Relaxed structures: LuAl

A uniaxial stress strained LuAl along [001]. Positive strain is tensile. The atoms and the rest of the lattice relaxed, so that the only stress is the imposed one.

LuAl (Pm-3m), relaxed in optB86b-vdW (VASP):
{"group": "Pm-3m", "cell": {"a": 3.487}, "sites": [["Al", "1b", 0.5, 0.5, 0.5], ["Lu", "1a", 0, 0, 0]]}

LuAl (Pm-3m), relaxed in SCAN+rVV10 (VASP):
{"group": "Pm-3m", "cell": {"a": 3.456}, "sites": [["Al", "1b", 0.5, 0.5, 0.5], ["Lu", "1a", 0, 0, 0]]}

LuAl (Pm-3m), -1.6% uniaxial strain along [001], relaxed in r2SCAN (our DFT code) (doubtful):
{"group": "P4/mmm", "cell": {"a": 3.515, "c": 3.437}, "sites": [["Al", "1d", 0.5, 0.5, 0.5], ["Lu", "1a", 0, 0, 0]]}

LuAl (Pm-3m), -1.6% uniaxial strain along [001], relaxed in PBEsol (our DFT code):
{"group": "P4/mmm", "cell": {"a": 3.49, "c": 3.411}, "sites": [["Al", "1d", 0.5, 0.5, 0.5], ["Lu", "1a", 0, 0, 0]]}

LuAl (Pm-3m), -1.6% uniaxial strain along [001], relaxed in optB86b-vdW (VASP):
{"group": "P4/mmm", "cell": {"a": 3.511, "c": 3.431}, "sites": [["Al", "1d", 0.5, 0.5, 0.5], ["Lu", "1a", 0, 0, 0]]}

LuAl (Pm-3m), -1.6% uniaxial strain along [001], relaxed in SCAN+rVV10 (VASP):
{"group": "P4/mmm", "cell": {"a": 3.475, "c": 3.401}, "sites": [["Al", "1d", 0.5, 0.5, 0.5], ["Lu", "1a", 0, 0, 0]]}

LuAl (Pm-3m), -1.6% uniaxial strain along [001], relaxed in r2SCAN+SOC (our DFT code):
{"group": "P4/mmm", "cell": {"a": 3.511, "c": 3.431}, "sites": [["Al", "1d", 0.5, 0.5, 0.5], ["Lu", "1a", 0, 0, 0]]}

LuAl (Pm-3m), -1.6% uniaxial strain along [001], relaxed in HSE06 (our DFT code):
{"group": "P4/mmm", "cell": {"a": 3.538, "c": 3.463}, "sites": [["Al", "1d", 0.5, 0.5, 0.5], ["Lu", "1a", 0, 0, 0]]}

LuAl (Pm-3m), -0.8% uniaxial strain along [001], relaxed in r2SCAN (our DFT code):
{"group": "P4/mmm", "cell": {"a": 3.504, "c": 3.464}, "sites": [["Al", "1d", 0.5, 0.5, 0.5], ["Lu", "1a", 0, 0, 0]]}

LuAl (Pm-3m), -0.8% uniaxial strain along [001], relaxed in PBEsol (our DFT code):
{"group": "P4/mmm", "cell": {"a": 3.479, "c": 3.439}, "sites": [["Al", "1d", 0.5, 0.5, 0.5], ["Lu", "1a", 0, 0, 0]]}

LuAl (Pm-3m), -0.8% uniaxial strain along [001], relaxed in optB86b-vdW (VASP):
{"group": "P4/mmm", "cell": {"a": 3.499, "c": 3.459}, "sites": [["Al", "1d", 0.5, 0.5, 0.5], ["Lu", "1a", 0, 0, 0]]}

LuAl (Pm-3m), -0.8% uniaxial strain along [001], relaxed in SCAN+rVV10 (VASP):
{"group": "P4/mmm", "cell": {"a": 3.466, "c": 3.428}, "sites": [["Al", "1d", 0.5, 0.5, 0.5], ["Lu", "1a", 0, 0, 0]]}

LuAl (Pm-3m), -0.8% uniaxial strain along [001], relaxed in r2SCAN+SOC (our DFT code):
{"group": "P4/mmm", "cell": {"a": 3.499, "c": 3.459}, "sites": [["Al", "1d", 0.5, 0.5, 0.5], ["Lu", "1a", 0, 0, 0]]}

LuAl (Pm-3m), -0.8% uniaxial strain along [001], relaxed in HSE06 (our DFT code):
{"group": "P4/mmm", "cell": {"a": 3.528, "c": 3.491}, "sites": [["Al", "1d", 0.5, 0.5, 0.5], ["Lu", "1a", 0, 0, 0]]}

LuAl (Pm-3m), +0.8% uniaxial strain along [001], relaxed in r2SCAN (our DFT code):
{"group": "P4/mmm", "cell": {"a": 3.481, "c": 3.52}, "sites": [["Al", "1d", 0.5, 0.5, 0.5], ["Lu", "1a", 0, 0, 0]]}

LuAl (Pm-3m), +0.8% uniaxial strain along [001], relaxed in PBEsol (our DFT code):
{"group": "P4/mmm", "cell": {"a": 3.455, "c": 3.494}, "sites": [["Al", "1d", 0.5, 0.5, 0.5], ["Lu", "1a", 0, 0, 0]]}

LuAl (Pm-3m), +0.8% uniaxial strain along [001], relaxed in optB86b-vdW (VASP):
{"group": "P4/mmm", "cell": {"a": 3.475, "c": 3.515}, "sites": [["Al", "1d", 0.5, 0.5, 0.5], ["Lu", "1a", 0, 0, 0]]}

LuAl (Pm-3m), +0.8% uniaxial strain along [001], relaxed in SCAN+rVV10 (VASP):
{"group": "P4/mmm", "cell": {"a": 3.447, "c": 3.484}, "sites": [["Al", "1d", 0.5, 0.5, 0.5], ["Lu", "1a", 0, 0, 0]]}

LuAl (Pm-3m), +0.8% uniaxial strain along [001], relaxed in r2SCAN+SOC (our DFT code):
{"group": "P4/mmm", "cell": {"a": 3.475, "c": 3.515}, "sites": [["Al", "1d", 0.5, 0.5, 0.5], ["Lu", "1a", 0, 0, 0]]}

LuAl (Pm-3m), +0.8% uniaxial strain along [001], relaxed in HSE06 (our DFT code):
{"group": "P4/mmm", "cell": {"a": 3.51, "c": 3.547}, "sites": [["Al", "1d", 0.5, 0.5, 0.5], ["Lu", "1a", 0, 0, 0]]}

LuAl (Pm-3m), +1.6% uniaxial strain along [001], relaxed in r2SCAN (our DFT code):
{"group": "P4/mmm", "cell": {"a": 3.47, "c": 3.548}, "sites": [["Al", "1d", 0.5, 0.5, 0.5], ["Lu", "1a", 0, 0, 0]]}

LuAl (Pm-3m), +1.6% uniaxial strain along [001], relaxed in PBEsol (our DFT code):
{"group": "P4/mmm", "cell": {"a": 3.443, "c": 3.522}, "sites": [["Al", "1d", 0.5, 0.5, 0.5], ["Lu", "1a", 0, 0, 0]]}

LuAl (Pm-3m), +1.6% uniaxial strain along [001], relaxed in optB86b-vdW (VASP):
{"group": "P4/mmm", "cell": {"a": 3.463, "c": 3.543}, "sites": [["Al", "1d", 0.5, 0.5, 0.5], ["Lu", "1a", 0, 0, 0]]}

LuAl (Pm-3m), +1.6% uniaxial strain along [001], relaxed in SCAN+rVV10 (VASP):
{"group": "P4/mmm", "cell": {"a": 3.438, "c": 3.511}, "sites": [["Al", "1d", 0.5, 0.5, 0.5], ["Lu", "1a", 0, 0, 0]]}

LuAl (Pm-3m), +1.6% uniaxial strain along [001], relaxed in r2SCAN+SOC (our DFT code):
{"group": "P4/mmm", "cell": {"a": 3.464, "c": 3.543}, "sites": [["Al", "1d", 0.5, 0.5, 0.5], ["Lu", "1a", 0, 0, 0]]}

LuAl (Pm-3m), +1.6% uniaxial strain along [001], relaxed in HSE06 (our DFT code):
{"group": "P4/mmm", "cell": {"a": 3.5, "c": 3.575}, "sites": [["Al", "1d", 0.5, 0.5, 0.5], ["Lu", "1a", 0, 0, 0]]}

LuAl (Pm-3m), +1.6% uniaxial strain along [001], other dimensions held, relaxed in r2SCAN (our DFT code):
{"group": "P4/mmm", "cell": {"a": 3.492, "c": 3.548}, "sites": [["Al", "1d", 0.5, 0.5, 0.5], ["Lu", "1a", 0, 0, 0]]}

LuAl (Pm-3m), +1.6% uniaxial strain along [001], other dimensions held, relaxed in PBEsol (our DFT code):
{"group": "P4/mmm", "cell": {"a": 3.467, "c": 3.522}, "sites": [["Al", "1d", 0.5, 0.5, 0.5], ["Lu", "1a", 0, 0, 0]]}

LuAl (Pm-3m), +1.6% uniaxial strain along [001], other dimensions held, relaxed in optB86b-vdW (VASP):
{"group": "P4/mmm", "cell": {"a": 3.487, "c": 3.543}, "sites": [["Al", "1d", 0.5, 0.5, 0.5], ["Lu", "1a", 0, 0, 0]]}

LuAl (Pm-3m), +1.6% uniaxial strain along [001], other dimensions held, relaxed in SCAN+rVV10 (VASP):
{"group": "P4/mmm", "cell": {"a": 3.456, "c": 3.511}, "sites": [["Al", "1d", 0.5, 0.5, 0.5], ["Lu", "1a", 0, 0, 0]]}

LuAl (Pm-3m), +1.6% uniaxial strain along [001], other dimensions held, relaxed in r2SCAN+SOC (our DFT code):
{"group": "P4/mmm", "cell": {"a": 3.487, "c": 3.543}, "sites": [["Al", "1d", 0.5, 0.5, 0.5], ["Lu", "1a", 0, 0, 0]]}

LuAl (Pm-3m), +1.6% uniaxial strain along [001], other dimensions held, relaxed in HSE06 (our DFT code):
{"group": "P4/mmm", "cell": {"a": 3.519, "c": 3.575}, "sites": [["Al", "1d", 0.5, 0.5, 0.5], ["Lu", "1a", 0, 0, 0]]}
